Triclinic GeB2ZrS3O3 from first principles

This crystal was derived from PbB2ZrO6 (R-3) by replacing 50% of the O by S in an ordered pattern, then replacing Pb by Ge.

We optimised the atoms and lattice with plane-wave r2SCAN. For comparison we relaxed it with the hybrid HSE06 and PBEsol.

Computing times, on virtual CPUs of a shared AMD EPYC server
Method | k-points | One run
r2SCAN | 6×6×6 | 2.7 min on 1 CPU
PBEsol | 6×6×6 | 94 s on 1 CPU
r2SCAN+rVV10 | 6×6×6 | 67 s on 1 CPU
HSE06 | 3×3×3 | 65 s on 1 CPU
PBE0-1/3 | 3×3×3 | 71 s on 1 CPU
One run is the wall time to compute the 10-atom cell from scratch, at fixed geometry with those k-points, plus any analysis of its bands, orbitals and charges, which differs between methods. Semilocal runs correct the energies, forces and stresses of HSE06 and PBE0-1/3 for a coarse k-mesh, and a single run's time leaves them out.

An atom moved by 0.8 Å as the cell relaxed, so its bonds may not be those that it was built with. The formation energy's elemental references include the S8 molecule. The HSE06 k-mesh is coarse, which can put its gap about 0.05 eV off.

The crystal is triclinic (P1). Its primitive cell in extended XYZ format, in Å:
10
Lattice="3.2007 1.1615 6.5117 -2.4898 1.3942 6.1411 0.5584 -3.5509 6.5794" pbc="T T T"
B 1.059 -0.756 14.684
B 0.437 -0.037 4.483
S -0.045 1.112 7.645
S 2.41 -0.763 8.082
S 2.048 0.376 11.697
O 0.957 -2.308 10.655
O -0.973 0.546 10.607
O -0.97 -1.726 8.754
Zr 0.382 -0.624 9.747
Ge -2.083 1.096 6.332

At 0 K, r2SCAN finds no imaginary vibration at the zone centre.

Band gap (eV): r2SCAN gives 2.42, HSE06 gives 3.05, PBEsol gives 2.10
Formation energy (eV/atom): r2SCAN gives −1.684, HSE06 gives −1.615, PBEsol gives −1.562
Volume per atom (Å³): r2SCAN gives 17.47, HSE06 gives 17.68, PBEsol gives 17.17
Mean static permittivity: r2SCAN gives 10.4, PBEsol gives 11.3

In r2SCAN the gap is indirect; the valence edge is mainly S p; the conduction edge is mainly Zr d and B p. PBE0-1/3 typically makes a semiconductor's gap 1.1 eV too wide. The hybrid PBE0-1/3 in a DFT program disagrees on the band gap, giving 4.36 eV.